Relaxed structures: SnZnSe2

In SnZnSe2, every Zn atom was replaced by Cd or Hg. Each began in the structure of SnZnSe2, and the atoms and the lattice relaxed within its symmetry.

SnZnSe2 (Pmmn), relaxed in rVV10 (VASP):
{"group": "Pmmn", "origin": 2, "cell": {"a": 4.267, "b": 4.288, "c": 11.908}, "sites": [["Se", "2a", 0.25, 0.25, 0.1112], ["Se", "2b", 0.25, 0.75, 0.3782], ["Sn", "2a", 0.25, 0.25, 0.8774], ["Zn", "2a", 0.25, 0.25, 0.4984]]}

SnZnSe2 (Pmmn), relaxed in optPBE-vdW (VASP):
{"group": "Pmmn", "origin": 2, "cell": {"a": 4.263, "b": 4.278, "c": 12.169}, "sites": [["Se", "2a", 0.25, 0.25, 0.1075], ["Se", "2b", 0.25, 0.75, 0.3815], ["Sn", "2a", 0.25, 0.25, 0.8808], ["Zn", "2a", 0.25, 0.25, 0.4988]]}

SnZnSe2 (Pmmn), relaxed in LDA (CP2K):
{"group": "Pmmn", "origin": 2, "cell": {"a": 4.114, "b": 4.138, "c": 11.568}, "sites": [["Se", "2a", 0.25, 0.25, 0.1111], ["Se", "2b", 0.25, 0.75, 0.377], ["Sn", "2a", 0.25, 0.25, 0.8784], ["Zn", "2a", 0.25, 0.25, 0.4986]]}

SnCdSe2 (Pmmn), relaxed in r2SCAN+rVV10 (VASP):
{"group": "Pmmn", "origin": 2, "cell": {"a": 4.325, "b": 4.355, "c": 12.108}, "sites": [["Cd", "2a", 0.25, 0.25, 0.4981], ["Se", "2a", 0.25, 0.25, 0.1063], ["Se", "2b", 0.25, 0.75, 0.3658], ["Sn", "2a", 0.25, 0.25, 0.8847]]}

SnCdSe2 (Pmmn), relaxed in rVV10 (VASP):
{"group": "Pmmn", "origin": 2, "cell": {"a": 4.391, "b": 4.447, "c": 12.094}, "sites": [["Cd", "2a", 0.25, 0.25, 0.4966], ["Se", "2a", 0.25, 0.25, 0.1112], ["Se", "2b", 0.25, 0.75, 0.3617], ["Sn", "2a", 0.25, 0.25, 0.8831]]}

SnCdSe2 (Pmmn), relaxed in optPBE-vdW (VASP):
{"group": "Pmmn", "origin": 2, "cell": {"a": 4.399, "b": 4.439, "c": 12.366}, "sites": [["Cd", "2a", 0.25, 0.25, 0.4976], ["Se", "2a", 0.25, 0.25, 0.1077], ["Se", "2b", 0.25, 0.75, 0.3663], ["Sn", "2a", 0.25, 0.25, 0.8867]]}

SnCdSe2 (Pmmn), relaxed in LDA (CP2K):
{"group": "Pmmn", "origin": 2, "cell": {"a": 4.238, "b": 4.29, "c": 11.751}, "sites": [["Cd", "2a", 0.25, 0.25, 0.497], ["Se", "2a", 0.25, 0.25, 0.111], ["Se", "2b", 0.25, 0.75, 0.3599], ["Sn", "2a", 0.25, 0.25, 0.8835]]}

SnHgSe2 (Pmmn), unstable to distortion according to a learned potential, relaxed in rVV10 (VASP):
{"group": "Pmmn", "origin": 2, "cell": {"a": 4.348, "b": 4.479, "c": 11.996}, "sites": [["Hg", "2a", 0.25, 0.25, 0.481], ["Se", "2a", 0.25, 0.25, 0.1126], ["Se", "2b", 0.25, 0.75, 0.3487], ["Sn", "2a", 0.25, 0.25, 0.8796]]}

SnHgSe2 (Pmmn), unstable to distortion according to a learned potential, relaxed in optPBE-vdW (VASP):
{"group": "Pmmn", "origin": 2, "cell": {"a": 4.366, "b": 4.455, "c": 12.201}, "sites": [["Hg", "2a", 0.25, 0.25, 0.4863], ["Se", "2a", 0.25, 0.25, 0.1091], ["Se", "2b", 0.25, 0.75, 0.3543], ["Sn", "2a", 0.25, 0.25, 0.8831]]}

SnHgSe2 (Pmmn), unstable to distortion according to a learned potential, relaxed in LDA (CP2K):
{"group": "Pmmn", "origin": 2, "cell": {"a": 4.196, "b": 4.29, "c": 11.629}, "sites": [["Hg", "2a", 0.25, 0.25, 0.4902], ["Se", "2a", 0.25, 0.25, 0.1116], ["Se", "2b", 0.25, 0.75, 0.3491], ["Sn", "2a", 0.25, 0.25, 0.8793]]}

SnCdSe2 (Pmmn), held on the lattice of SnZnSe2, relaxed in r2SCAN+rVV10 (VASP):
{"group": "Pmmn", "origin": 2, "cell": {"a": 4.182, "b": 4.184, "c": 11.922}, "sites": [["Cd", "2a", 0.25, 0.25, 0.4986], ["Se", "2a", 0.25, 0.25, 0.1053], ["Se", "2b", 0.25, 0.75, 0.3577], ["Sn", "2a", 0.25, 0.25, 0.8787]]}

SnCdSe2 (Pmmn), held on the lattice of SnZnSe2, relaxed in rVV10 (VASP):
{"group": "Pmmn", "origin": 2, "cell": {"a": 4.264, "b": 4.29, "c": 11.92}, "sites": [["Cd", "2a", 0.25, 0.25, 0.4968], ["Se", "2a", 0.25, 0.25, 0.1107], ["Se", "2b", 0.25, 0.75, 0.3548], ["Sn", "2a", 0.25, 0.25, 0.8781]]}

SnCdSe2 (Pmmn), held on the lattice of SnZnSe2, relaxed in optPBE-vdW (VASP):
{"group": "Pmmn", "origin": 2, "cell": {"a": 4.257, "b": 4.287, "c": 12.171}, "sites": [["Cd", "2a", 0.25, 0.25, 0.4975], ["Se", "2a", 0.25, 0.25, 0.1074], ["Se", "2b", 0.25, 0.75, 0.3588], ["Sn", "2a", 0.25, 0.25, 0.8812]]}

SnCdSe2 (Pmmn), held on the lattice of SnZnSe2, relaxed in LDA (CP2K):
{"group": "Pmmn", "origin": 2, "cell": {"a": 4.111, "b": 4.139, "c": 11.578}, "sites": [["Cd", "2a", 0.25, 0.25, 0.4967], ["Se", "2a", 0.25, 0.25, 0.1107], ["Se", "2b", 0.25, 0.75, 0.3525], ["Sn", "2a", 0.25, 0.25, 0.8785]]}
